Relaxed structures: MgO

Films of MgO with (110) faces were cut to different thicknesses. Each has the bulk's composition, and bare surfaces. The in-plane lattice was held at the bulk's, and all atoms relaxed.

The (110) surface of MgO (Fm-3m), 7.5 Å film, relaxed in PBE:
10
Lattice="3.0079 0 0 0 4.2538 0 0 0 19.0104" pbc="T T F"
O 1.504 0 6.546
Mg 1.504 2.127 6.628
Mg 0 0 7.933
O 0 2.127 7.982
O 1.504 0 9.505
Mg 1.504 2.127 9.505
O 0 2.127 11.028
Mg 0 0 11.077
Mg 1.504 2.127 12.382
O 1.504 0 12.465

The (110) surface of MgO (Fm-3m), 10.5 Å film, relaxed in PBE:
14
Lattice="3.0079 0 0 0 4.2538 0 0 0 22.0156" pbc="T T F"
O 1.504 0 6.544
Mg 1.504 2.127 6.632
Mg 0 0 7.921
O 0 2.127 7.978
O 1.504 0 9.511
Mg 1.504 2.127 9.527
Mg 0 0 11.008
O 0 2.127 11.008
O 1.504 0 12.504
Mg 1.504 2.127 12.488
O 0 2.127 14.037
Mg 0 0 14.095
Mg 1.504 2.127 15.384
O 1.504 0 15.471
